Computed properties of V4GePN2 (P-6m2)

The starting structure is a calculated one from the Open Quantum Materials Database.

How was it computed?
r2SCAN: meta-GGA DFT (our DFT code), gave the structure
HSE06: hybrid DFT (our DFT code), relaxed for itself

Computing times, on virtual CPUs of a shared AMD EPYC server
Method | k-points | One run
r2SCAN (our DFT code) | 14×14×3 | 32 s on 1 CPU
r2SCAN-L (VASP) | 14×14×3 | not given
r2SCAN+rVV10 (VASP) | 14×14×3 | not given
HSE06 (our DFT code) | 11×11×3 | 44 s on 4 CPUs
HISS (our DFT code) | 11×11×3 | 38 s on 4 CPUs
PBEsol+DMFT (w2dynamics) | 20×20×4 | not given
One run is the wall time to compute the 8-atom cell from scratch, at fixed geometry with those k-points, plus any analysis of its bands, orbitals and charges, which differs between methods. DMFT's k-points and times are for primitive cells, which can have fewer atoms, and one run covers its bands and all the iterations of its loop.

The formation energy's elemental references include orthorhombic P. The resistivity is only the part that phonons cause in a perfect, ordered crystal, by the Boltzmann equation with harmonic phonons and no thermal expansion. In tests, half of 74 compounds measured 1.1 to 2 times r2SCAN's value, or 1.2 to 2.1 times PBEsol's, in part from their defects. A quarter measured more, carbides often several times as much, and a few about a third less than was computed. With a mean free path under about 3 nm a real metal's resistivity begins to saturate. That is left out, and may be why PBEsol puts titanium's and vanadium's about 25% high. Vanadium's is 60% high in r2SCAN, which makes its coupling too strong. The mean over directions is the inverse of the mean conductivity, and is near a polycrystal's value. HSE06 tends to make a metal's bands too wide and its moments too large, so a GGA is often nearer to measurement.

Where are the atoms?
The crystal is hexagonal (P-6m2). Its primitive cell in POSCAR format:
V4GePN2
1.0
3.0172 0 0
-1.5086 2.6129 0
0 0 11.4172
N P V Ge
2 1 4 1
Direct
0.6667 0.3333 0.2584
0.6667 0.3333 0.7416
0.3333 0.6667 0.5
0 0 0.3548
0 0 0.6452
0.3333 0.6667 0.1743
0.3333 0.6667 0.8257
0 0 0

What does the calculation predict?
Property | Method and value
Formation energy (eV/atom) | r2SCAN gives −0.896, HSE06 gives −0.864
Volume per atom (Å³) | r2SCAN gives 11.25, HSE06 gives 11.02
Resistivity from phonons at 300 K (mean over directions), in μΩ cm | r2SCAN gives 45.1

It has no band gap in r2SCAN, and the states at the Fermi level are mainly V d. It has none in HSE06 or HISS either. PBEsol in our DFT code disagrees on the resistivity from phonons at 300 K (mean over directions), giving 31.8 μΩ cm. Dynamical mean-field theory (PBEsol+DMFT in w2dynamics; U = 5.8 eV and J = 0.64 eV on V d; a static U of 6 eV on N p and 2 eV on P p) describes the paramagnet at 600 K. Such results depend on U and J, and some true Mott insulators stay metals. The paramagnet is a Fermi liquid. It has a mass enhancement of 1.3 and no large unscreened d moment.

What is known of its stability?
At 0 K, r2SCAN finds no imaginary vibration in a supercell of 400 atoms.